Relaxed structures: HfTaN2

In HfTaN2, every Hf atom was replaced by Ti, Zr or Nb. Each began in the structure of HfTaN2, and the atoms and the lattice relaxed within its symmetry.

HfTaN2 (P-3m1), relaxed in PBE:
{"group": "P-3m1", "cell": {"a": 3.013, "c": 5.861}, "sites": [["Hf", "1a", 0, 0, 0], ["N", "2d", "1/3", "2/3", 0.2588], ["Ta", "1b", 0, 0, 0.5]]}

NbTaN2 (P-3m1), held on the lattice of HfTaN2, relaxed in PBE:
{"group": "P-3m1", "cell": {"a": 3.013, "c": 5.861}, "sites": [["N", "2d", "1/3", "2/3", 0.2567], ["Nb", "1a", 0, 0, 0], ["Ta", "1b", 0, 0, 0.5]]}
